Relaxed structures: Ti2ZrSnO8

A uniaxial stress strained Ti2ZrSnO8 along [001]. Positive strain is tensile. The atoms and the rest of the lattice relaxed, so that the only stress is the imposed one.

Ti2ZrSnO8 (I-4), -2.4% uniaxial strain along [001], relaxed in PBEsol (VASP):
{"group": "I-4", "cell": {"a": 4.955, "c": 10.264}, "sites": [["O", "8g", 0.1922, 0.7338, 0.9123], ["O", "8g", 0.1932, 0.2389, 0.3383], ["Sn", "2b", 0, 0, 0.5], ["Ti", "2a", 0, 0, 0], ["Ti", "2c", 0, 0.5, 0.25], ["Zr", "2d", 0, 0.5, 0.75]]}

Ti2ZrSnO8 (I-4), -1.2% uniaxial strain along [001], relaxed in PBEsol (VASP):
{"group": "I-4", "cell": {"a": 4.942, "c": 10.39}, "sites": [["O", "8g", 0.1926, 0.7329, 0.9133], ["O", "8g", 0.1946, 0.2395, 0.3373], ["Sn", "2b", 0, 0, 0.5], ["Ti", "2a", 0, 0, 0], ["Ti", "2c", 0, 0.5, 0.25], ["Zr", "2d", 0, 0.5, 0.75]]}

Ti2ZrSnO8 (I-4), +1.2% uniaxial strain along [001], relaxed in PBEsol (VASP):
{"group": "I-4", "cell": {"a": 4.919, "c": 10.643}, "sites": [["O", "8g", 0.1935, 0.7314, 0.9153], ["O", "8g", 0.1973, 0.2405, 0.3354], ["Sn", "2b", 0, 0, 0.5], ["Ti", "2a", 0, 0, 0], ["Ti", "2c", 0, 0.5, 0.25], ["Zr", "2d", 0, 0.5, 0.75]]}

Ti2ZrSnO8 (I-4), +2.4% uniaxial strain along [001], relaxed in PBEsol (VASP):
{"group": "I-4", "cell": {"a": 4.908, "c": 10.769}, "sites": [["O", "8g", 0.1939, 0.7308, 0.9163], ["O", "8g", 0.1985, 0.241, 0.3344], ["Sn", "2b", 0, 0, 0.5], ["Ti", "2a", 0, 0, 0], ["Ti", "2c", 0, 0.5, 0.25], ["Zr", "2d", 0, 0.5, 0.75]]}

Ti2ZrSnO8 (I-4), +2.4% uniaxial strain along [001], other dimensions held, relaxed in PBEsol (VASP):
{"group": "I-4", "cell": {"a": 4.93, "c": 10.769}, "sites": [["O", "8g", 0.1932, 0.7306, 0.9167], ["O", "8g", 0.1977, 0.2404, 0.3339], ["Sn", "2b", 0, 0, 0.5], ["Ti", "2a", 0, 0, 0], ["Ti", "2c", 0, 0.5, 0.25], ["Zr", "2d", 0, 0.5, 0.75]]}
